Relaxed structures: NbB2

A uniaxial stress strained NbB2 along [0001]. Positive strain is tensile. The atoms and the rest of the lattice relaxed, so that the only stress is the imposed one.

NbB2 (P6/mmm), -2% uniaxial strain along [0001], relaxed in PBEsol (our DFT code):
{"group": "P6/mmm", "cell": {"a": 3.112, "c": 3.226}, "sites": [["B", "2d", "1/3", "2/3", 0.5], ["Nb", "1a", 0, 0, 0]]}

NbB2 (P6/mmm), -2% uniaxial strain along [0001], relaxed in r2SCAN (our DFT code):
{"group": "P6/mmm", "cell": {"a": 3.118, "c": 3.259}, "sites": [["B", "2d", "1/3", "2/3", 0.5], ["Nb", "1a", 0, 0, 0]]}

NbB2 (P6/mmm), -1% uniaxial strain along [0001], relaxed in PBEsol (our DFT code):
{"group": "P6/mmm", "cell": {"a": 3.103, "c": 3.259}, "sites": [["B", "2d", "1/3", "2/3", 0.5], ["Nb", "1a", 0, 0, 0]]}

NbB2 (P6/mmm), -1% uniaxial strain along [0001], relaxed in r2SCAN (our DFT code):
{"group": "P6/mmm", "cell": {"a": 3.109, "c": 3.292}, "sites": [["B", "2d", "1/3", "2/3", 0.5], ["Nb", "1a", 0, 0, 0]]}

NbB2 (P6/mmm), +1% uniaxial strain along [0001], relaxed in PBEsol (our DFT code):
{"group": "P6/mmm", "cell": {"a": 3.087, "c": 3.324}, "sites": [["B", "2d", "1/3", "2/3", 0.5], ["Nb", "1a", 0, 0, 0]]}

NbB2 (P6/mmm), +1% uniaxial strain along [0001], relaxed in r2SCAN (our DFT code):
{"group": "P6/mmm", "cell": {"a": 3.094, "c": 3.358}, "sites": [["B", "2d", "1/3", "2/3", 0.5], ["Nb", "1a", 0, 0, 0]]}

NbB2 (P6/mmm), +2% uniaxial strain along [0001], relaxed in PBEsol (our DFT code):
{"group": "P6/mmm", "cell": {"a": 3.079, "c": 3.357}, "sites": [["B", "2d", "1/3", "2/3", 0.5], ["Nb", "1a", 0, 0, 0]]}

NbB2 (P6/mmm), +2% uniaxial strain along [0001], relaxed in LDA (VASP):
{"group": "P6/mmm", "cell": {"a": 3.071, "c": 3.361}, "sites": [["B", "2d", "1/3", "2/3", 0.5], ["Nb", "1a", 0, 0, 0]]}

NbB2 (P6/mmm), +2% uniaxial strain along [0001], relaxed in r2SCAN (our DFT code):
{"group": "P6/mmm", "cell": {"a": 3.086, "c": 3.392}, "sites": [["B", "2d", "1/3", "2/3", 0.5], ["Nb", "1a", 0, 0, 0]]}

NbB2 (P6/mmm), +2% uniaxial strain along [0001], other dimensions held, relaxed in PBEsol (our DFT code):
{"group": "P6/mmm", "cell": {"a": 3.094, "c": 3.357}, "sites": [["B", "2d", "1/3", "2/3", 0.5], ["Nb", "1a", 0, 0, 0]]}

NbB2 (P6/mmm), +2% uniaxial strain along [0001], other dimensions held, relaxed in r2SCAN (our DFT code):
{"group": "P6/mmm", "cell": {"a": 3.101, "c": 3.392}, "sites": [["B", "2d", "1/3", "2/3", 0.5], ["Nb", "1a", 0, 0, 0]]}
